Crystal record: Ca2HfCrO6 (Pm)

The starting structure is that of Sr2TiMnO6 (Pmmm), with Mn replaced by Cr, Sr replaced by Ca, and Ti replaced by Hf.

VASP relaxed the atoms and the lattice in PBE+U, with PBE PAW potentials (O, Ca_pv, Cr_pv, Hf_pv), a 520 eV cutoff, Gaussian smearing of 0.05 eV, U = 3.7 eV on Cr d and 6×6×3 k-points along the computed cell's own vectors. r2SCAN was run once at that geometry, with no U, from the same starting spins. Its potential for Cr has the 3p shell in the core. The spins are collinear and spin–orbit coupling is left out, so no moment has an orbital part. An atom's moment is the part within a sphere round it, so the atoms' moments needn't add up to the cell's. In a test, such moments on V to Ni lay typically 0.2 to 0.4 μB from measured ordered moments. In a test, a search of spin orders like the one below ended with antiparallel spins for three in four known antiferromagnets, and with parallel ones for seven in eight ferromagnets.

Computing times, on virtual CPUs of a shared server
Method | k-points | Work | Runs | Total CPU time
PBE+U (VASP) | 6×6×3 | 1 cell of 10 atoms, relaxed | 35 | 3.9 h
r2SCAN (VASP) | 6×6×3 | 1 cell of 10 atoms, fixed geometry | 1 | 14 min
A total includes any relaxation, mostly from another method's geometry, and further runs for band edges, spin states, other properties or references, whose cells and meshes can differ.

The PBE+U formation energy is against the pure elements, each relaxed by the same method but with no U on Cr. It includes the fitted corrections of Wang et al. (2021) that the Materials Project uses: −0.687 eV for each O and −1.999 eV for each Cr. In a test on known compounds, such values lay typically 0.05 eV per atom from measured enthalpies, and over 0.18 in one case of ten. It doesn't show whether the crystal is stable against other compounds.

The crystal is monoclinic, Pm (No. 6), with a = 4.200 Å, b = 3.996 Å, c = 7.697 Å, β = 90.3°. These and the sites are of the conventional cell, and the computed one has 10 atoms.

Element | Site | Position | Spin moment in PBE+U (μB) | Spin moment in r2SCAN (μB)
O | 1a | 0.0653, 0, 0.7642 | −0.03 | −0.02
O | 1a | 0.0646, 0, 0.2324 | −0.04 | −0.03
O | 1a | 0.5279, 0, 0.4918 | 0.00 | 0.00
O | 1b | 0.0795, 1/2, 1/2 | 0.00 | 0.00
O | 1a | 0.5337, 0, 0.9973 | −0.07 | −0.05
O | 1b | 0.0127, 1/2, 0.9990 | 0.01 | 0.04
Ca | 1b | 0.3919, 1/2, 0.7728 | 0.01 | 0.01
Ca | 1b | 0.3944, 1/2, 0.2325 | 0.01 | 0.01
Cr | 1a | 0.9518, 0, 0.9988 | 2.07 | 1.98
Hf | 1a | 0.9972, 0, 0.4984 | 0.00 | 0.00

Net spin moment of the 10-atom cell: PBE+U gives 2.00 μB, r2SCAN gives 2.00 μB
Formation energy: PBE+U gives −3.136 eV/atom
Volume: PBE+U gives 12.92 Å³ per atom

In PBE+U the state given has parallel spins, and a gap at the computed k-points. Its spins started with sizes of 4 μB on Cr. The crystal was first relaxed from a start with parallel spins, and two other patterns of signs were then tried at that geometry. The first state was taken further. The nearest other had antiparallel spins that cancel, and lay 29 meV per atom of Cr above it. An order that wasn't tried may lie lower. While the symmetry was kept, the lowest of these states had partly filled d levels and no gap. So it was relaxed again with no symmetry, which lets the d orbitals fill otherwise. That lowered it by 63 meV per atom, and gave the structure and values here. The orders weren't compared again. Any distortions of under 0.02 Å were then averaged out. The crystal started in the space group Pmmm and ended in Pm. That change may belong to this one state at 0 K, and need not be seen in a sample.